Relaxed structures: TiSe2

One point defect at a time was put into TiSe2: Ti vacancy; Se vacancy; Li interstitial. The perfect cell has 27 atoms. Its lattice was held, and the atoms relaxed.

A neutral Ti vacancy in TiSe2 (P-3m1), 27-atom cell, relaxed in PBE+D3(BJ) (GPAW):
{"group": "R-3m", "cell": {"a": 10.445, "c": 17.537}, "sites": [["Se", "18h", 0.1082, 0.5541, 0.5796], ["Se", "18h", 0.1101, 0.2202, 0.2446], ["Se", "18h", 0.1111, 0.2221, 0.5778], ["Ti", "6c", 0, 0, 0.3335], ["Ti", "18f", 0, 0.3312, 0]]}

A neutral Se vacancy in TiSe2 (P-3m1), 27-atom cell, relaxed in PBE+D3(BJ) (GPAW):
{"group": "R3m", "cell": {"a": 10.445, "c": 17.537}, "sites": [["Se", "3a", 0, 0, 0.3142], ["Se", "3a", 0, 0, 0.645], ["Se", "9b", 0.2103, 0.1051, 0.1303], ["Se", "9b", 0.2169, 0.1085, 0.8038], ["Se", "9b", 0.2219, 0.4439, 0.1349], ["Se", "18c", 0.0024, 0.3287, 0.9777], ["Ti", "9b", 0.084, 0.542, 0.5473], ["Ti", "9b", 0.1097, 0.5548, 0.8936], ["Ti", "9b", 0.1107, 0.2215, 0.556]]}

A neutral Li interstitial in TiSe2 (P-3m1), 27-atom cell, relaxed in PBE+D3(BJ) (GPAW):
{"group": "R-3m", "cell": {"a": 10.445, "c": 17.537}, "sites": [["Li", "3b", 0, 0, 0.5], ["Se", "18h", 0.1073, 0.5537, 0.2461], ["Se", "18h", 0.1102, 0.5551, 0.9105], ["Se", "18h", 0.111, 0.5555, 0.578], ["Ti", "3a", 0, 0, 0], ["Ti", "6c", 0, 0, 0.3295], ["Ti", "18f", 0, 0.3331, 0]]}
